Trigonal BiCr2FeO6 from first principles

The starting structure is that of Mn2SbFeO6 (R3), with Mn replaced by Cr, and Sb replaced by Bi.

Method
VASP relaxed the atoms and the lattice in PBE+U, with PBE PAW potentials (O, Cr_pv, Fe_pv, Bi), a 520 eV cutoff, Gaussian smearing of 0.05 eV, U = 3.7 eV on Cr d, U = 5.3 eV on Fe d and 5×5×5 k-points along the computed cell's own vectors. r2SCAN was run once at that geometry, with no U, from the same starting spins. Its potential for Cr has the 3p shell in the core. The spins are collinear and spin–orbit coupling is left out, so no moment has an orbital part. An atom's moment is the part within a sphere round it, so the atoms' moments needn't add up to the cell's. In a test, such moments on V to Ni lay typically 0.2 to 0.4 μB from measured ordered moments. In a test, a search of spin orders like the one below ended with antiparallel spins for three in four known antiferromagnets, and with parallel ones for seven in eight ferromagnets.

Computing times, on virtual CPUs of a shared server
Method | k-points | Work | Runs | Total CPU time
PBE+U (VASP) | 5×5×5 | 1 cell of 10 atoms, relaxed | 6 | 14 min
r2SCAN (VASP) | 5×5×5 | 1 cell of 10 atoms, fixed geometry | 1 | 6.6 min
A total includes any relaxation, mostly from another method's geometry, and further runs for band edges, spin states, other properties or references, whose cells and meshes can differ.

The PBE+U formation energy is against the pure elements, each relaxed by the same method but with no U on Cr or Fe. It includes the fitted corrections of Wang et al. (2021) that the Materials Project uses: −0.687 eV for each O, −1.999 eV for each Cr and −2.256 eV for each Fe. In a test on known compounds, such values lay typically 0.05 eV per atom from measured enthalpies, and over 0.18 in one case of ten. It doesn't show whether the crystal is stable against other compounds.

Structure
The crystal is trigonal, R3 (No. 146, hexagonal axes), with a = 5.340 Å, c = 14.149 Å. These and the sites are of the conventional cell, and the computed one has 10 atoms.

Element | Site | Position | Spin moment in PBE+U (μB) | Spin moment in r2SCAN (μB)
O | 9b | 0.3098, 0.2423, 0.2481 | −0.10 | −0.09
O | 9b | 0.3610, 0.0117, 0.0900 | −0.13 | −0.14
Cr | 3a | 0, 0, 0.1546 | 2.94 | 2.86
Cr | 3a | 0, 0, 0.8432 | 2.86 | 2.76
Fe | 3a | 0, 0, 0.3606 | −4.24 | −4.02
Bi | 3a | 0, 0, 0.6274 | 0.04 | 0.05

Results
Property | Method and value
Net spin moment of the 10-atom cell | PBE+U gives 1.00 μB, r2SCAN gives 1.00 μB
Formation energy | PBE+U gives −1.958 eV/atom
Volume | PBE+U gives 11.65 Å³ per atom

In PBE+U the state given has antiparallel spins that don't cancel, and a gap at the computed k-points. Its spins started with sizes of 4 μB on Cr and 5 μB on Fe. The crystal was first relaxed from a start with parallel spins, and two other patterns of signs were then tried at that geometry. The lower lay 48 meV per atom of Cr or Fe below the first state, so it was relaxed in its turn and is the one given. The first had parallel spins, with a net moment of 11.00 μB for this cell. An order that wasn't tried may lie lower. The relaxation kept the symmetry of the atoms and their starting spins. Any distortions of under 0.02 Å were then averaged out.